Relaxed structures: YGa2

A uniaxial stress strained YGa2 along [0001]. Positive strain is tensile. The atoms and the rest of the lattice relaxed, so that the only stress is the imposed one.

YGa2 (P6/mmm), relaxed in LAK (VASP):
{"group": "P6/mmm", "cell": {"a": 4.228, "c": 4.16}, "sites": [["Ga", "2d", "1/3", "2/3", 0.5], ["Y", "1a", 0, 0, 0]]}

YGa2 (P6/mmm), -3% uniaxial strain along [0001], relaxed in r2SCAN (VASP) (doubtful: two programs disagree under PBEsol):
{"group": "P6/mmm", "cell": {"a": 4.188, "c": 4.017}, "sites": [["Ga", "2d", "1/3", "2/3", 0.5], ["Y", "1a", 0, 0, 0]]}

YGa2 (P6/mmm), -3% uniaxial strain along [0001], relaxed in PBEsol (VASP) (doubtful: two programs disagree under PBEsol):
{"group": "P6/mmm", "cell": {"a": 4.192, "c": 3.917}, "sites": [["Ga", "2d", "1/3", "2/3", 0.5], ["Y", "1a", 0, 0, 0]]}

YGa2 (P6/mmm), -3% uniaxial strain along [0001], relaxed in LDA (GPAW):
{"group": "P6/mmm", "cell": {"a": 4.179, "c": 3.846}, "sites": [["Ga", "2d", "1/3", "2/3", 0.5], ["Y", "1a", 0, 0, 0]]}

YGa2 (P6/mmm), -3% uniaxial strain along [0001], relaxed in LAK (VASP):
{"group": "P6/mmm", "cell": {"a": 4.254, "c": 4.035}, "sites": [["Ga", "2d", "1/3", "2/3", 0.5], ["Y", "1a", 0, 0, 0]]}

YGa2 (P6/mmm), -1.5% uniaxial strain along [0001], relaxed in r2SCAN (VASP) (doubtful: two programs disagree under PBEsol):
{"group": "P6/mmm", "cell": {"a": 4.179, "c": 4.079}, "sites": [["Ga", "2d", "1/3", "2/3", 0.5], ["Y", "1a", 0, 0, 0]]}

YGa2 (P6/mmm), -1.5% uniaxial strain along [0001], relaxed in PBEsol (VASP) (doubtful: two programs disagree under PBEsol):
{"group": "P6/mmm", "cell": {"a": 4.174, "c": 3.978}, "sites": [["Ga", "2d", "1/3", "2/3", 0.5], ["Y", "1a", 0, 0, 0]]}

YGa2 (P6/mmm), -1.5% uniaxial strain along [0001], relaxed in LDA (GPAW):
{"group": "P6/mmm", "cell": {"a": 4.159, "c": 3.905}, "sites": [["Ga", "2d", "1/3", "2/3", 0.5], ["Y", "1a", 0, 0, 0]]}

YGa2 (P6/mmm), -1.5% uniaxial strain along [0001], relaxed in LAK (VASP):
{"group": "P6/mmm", "cell": {"a": 4.239, "c": 4.098}, "sites": [["Ga", "2d", "1/3", "2/3", 0.5], ["Y", "1a", 0, 0, 0]]}

YGa2 (P6/mmm), +1.5% uniaxial strain along [0001], relaxed in r2SCAN (VASP):
{"group": "P6/mmm", "cell": {"a": 4.165, "c": 4.203}, "sites": [["Ga", "2d", "1/3", "2/3", 0.5], ["Y", "1a", 0, 0, 0]]}

YGa2 (P6/mmm), +1.5% uniaxial strain along [0001], relaxed in PBEsol (VASP):
{"group": "P6/mmm", "cell": {"a": 4.152, "c": 4.099}, "sites": [["Ga", "2d", "1/3", "2/3", 0.5], ["Y", "1a", 0, 0, 0]]}

YGa2 (P6/mmm), +1.5% uniaxial strain along [0001], relaxed in LDA (GPAW):
{"group": "P6/mmm", "cell": {"a": 4.131, "c": 4.024}, "sites": [["Ga", "2d", "1/3", "2/3", 0.5], ["Y", "1a", 0, 0, 0]]}

YGa2 (P6/mmm), +1.5% uniaxial strain along [0001], relaxed in LAK (VASP):
{"group": "P6/mmm", "cell": {"a": 4.22, "c": 4.222}, "sites": [["Ga", "2d", "1/3", "2/3", 0.5], ["Y", "1a", 0, 0, 0]]}

YGa2 (P6/mmm), +3% uniaxial strain along [0001], relaxed in r2SCAN (VASP):
{"group": "P6/mmm", "cell": {"a": 4.159, "c": 4.265}, "sites": [["Ga", "2d", "1/3", "2/3", 0.5], ["Y", "1a", 0, 0, 0]]}

YGa2 (P6/mmm), +3% uniaxial strain along [0001], relaxed in PBEsol (VASP):
{"group": "P6/mmm", "cell": {"a": 4.144, "c": 4.159}, "sites": [["Ga", "2d", "1/3", "2/3", 0.5], ["Y", "1a", 0, 0, 0]]}

YGa2 (P6/mmm), +3% uniaxial strain along [0001], relaxed in LDA (GPAW):
{"group": "P6/mmm", "cell": {"a": 4.122, "c": 4.083}, "sites": [["Ga", "2d", "1/3", "2/3", 0.5], ["Y", "1a", 0, 0, 0]]}

YGa2 (P6/mmm), +3% uniaxial strain along [0001], relaxed in LAK (VASP):
{"group": "P6/mmm", "cell": {"a": 4.213, "c": 4.285}, "sites": [["Ga", "2d", "1/3", "2/3", 0.5], ["Y", "1a", 0, 0, 0]]}

YGa2 (P6/mmm), +3% uniaxial strain along [0001], other dimensions held, relaxed in r2SCAN (VASP) (doubtful: two programs disagree under PBEsol):
{"group": "P6/mmm", "cell": {"a": 4.172, "c": 4.265}, "sites": [["Ga", "2d", "1/3", "2/3", 0.5], ["Y", "1a", 0, 0, 0]]}

YGa2 (P6/mmm), +3% uniaxial strain along [0001], other dimensions held, relaxed in PBEsol (VASP) (doubtful: two programs disagree under PBEsol):
{"group": "P6/mmm", "cell": {"a": 4.161, "c": 4.159}, "sites": [["Ga", "2d", "1/3", "2/3", 0.5], ["Y", "1a", 0, 0, 0]]}

YGa2 (P6/mmm), +3% uniaxial strain along [0001], other dimensions held, relaxed in LDA (GPAW):
{"group": "P6/mmm", "cell": {"a": 4.143, "c": 4.083}, "sites": [["Ga", "2d", "1/3", "2/3", 0.5], ["Y", "1a", 0, 0, 0]]}

YGa2 (P6/mmm), +3% uniaxial strain along [0001], other dimensions held, relaxed in LAK (VASP):
{"group": "P6/mmm", "cell": {"a": 4.228, "c": 4.285}, "sites": [["Ga", "2d", "1/3", "2/3", 0.5], ["Y", "1a", 0, 0, 0]]}
